Crystal record: InAlS3 (C2/m)

This crystal was modelled from InAlO3 (C2/m; itself made from Al2O3 by substitution) by replacing O by S.

Structure relaxed by PBEsol in the program GPAW. Also run on that structure: the hybrid HSE06@PBE (GPAW) and mBJ (VASP). Relaxed separately: the machine-learned potential MACE-MPA-0.

Computing times, on virtual CPUs of a shared server
Method | k-points | One run
PBEsol (GPAW) | 6×3×6 | 3.4 min on 6 CPUs
mBJ (VASP) | 6×3×6 | not given
HSE06@PBE (GPAW) | 4×2×4 | 7.6 min on 4 CPUs
MACE-MPA-0 | n/a | under 1 s on 1 CPU
One run is the wall time to compute the 10-atom cell from scratch, at fixed geometry with those k-points, plus any analysis of its bands, orbitals and charges, which differs between methods.

The cell's proportions changed by 26% as it relaxed. A machine-learned potential finds that this structure, once disturbed, distorts and gains at least 8 meV per atom. The formation energy's elemental references include the S8 molecule.

The crystal is monoclinic, C2/m (No. 12), with a = 15.500 Å, b = 3.740 Å, c = 7.278 Å, β = 103.1°. Its sites are S 4i (0.1881, 0, 0.126), 4i (0.5116, 0, 0.260), 4i (0.1730, 0, 0.553); Al 4i (0.6686, 0, 0.322); In 4i (0.0894, 0, 0.813). Al has 6 S at 2.37 to 2.51 Å; In has 4 S at 2.42 to 2.52 Å.

Property | Method and value
Band gap (eV) | PBEsol gives 0.99, HSE06@PBE gives 2.06, mBJ gives 2.15
Formation energy (eV/atom) | PBEsol gives −0.802, MACE-MPA-0 gives −0.744
Volume per atom (Å³) | PBEsol gives 20.55, MACE-MPA-0 gives 21.49
Bulk modulus (GPa) | MACE-MPA-0 gives 61
Harmonic-mean electron mass (m_e) | PBEsol gives 0.147
Harmonic-mean hole mass (m_e) | PBEsol gives 0.33

In PBEsol the gap is direct; the valence edge is mainly S p; the conduction edge is mainly S s and In s.

At 0 K, MACE-MPA-0 finds it unstable, with imaginary vibration at the zone centre (down to 52i cm⁻¹).